Tetragonal Pt2NCl from first principles

This crystal was modelled from Pd2NBr (P42; itself made from PdSe by substitution) by replacing Br by Cl, then replacing Pd by Pt.

We optimised the atoms and lattice with plane-wave PBE in VASP, keeping the symmetry. For comparison we relaxed it with the machine-learned potential SevenNet-l3i5.

Computing times, on virtual CPUs of a shared server
Method | k-points | One run
PBE (VASP) | 4×4×5 | 2.6 min on 4 CPUs
r2SCAN+rVV10 (VASP) | 4×4×5 | 6.2 min on 6 CPUs
HSE06 (VASP) | 3×3×3 | 14 min on 16 CPUs
SevenNet-l3i5 | n/a | under 1 s on 1 CPU
One run is the wall time to compute the 16-atom cell from scratch, at fixed geometry with those k-points, plus any analysis of its bands, orbitals and charges, which differs between methods.

The density of states is a broadened average over interpolated bands, and can be 20% or more from the value at the Fermi level itself.

{"space_group": "P42 (No. 77)", "abc_angstrom": [7.511, 7.511, 5.956], "angles": [90, 90, 90], "sites": [["N", "4d", 0.0136, 0.2524, 0.1966], ["Cl", "4d", 0.5642, 0.2252, 0.3076], ["Pt", "4d", 0.0826, 0.3321, 0.4858], ["Pt", "2c", 0, 0.5, 0.1031], ["Pt", "2a", 0, 0, 0.1669]]}

Method | Formation energy (eV/atom) | Volume per atom (Å³) | Bulk modulus (GPa) | Density of states within 0.4 eV of E_F (states/eV per atom)
PBE | 0.380 | 21.00 | n/a | 0.61
SevenNet-l3i5 | 0.367 | 21.61 | 54 | n/a

It has no band gap in PBE.

At 0 K, SevenNet-l3i5 finds no imaginary vibration in a supercell of 32 atoms. In PBE it is unstable against its elements.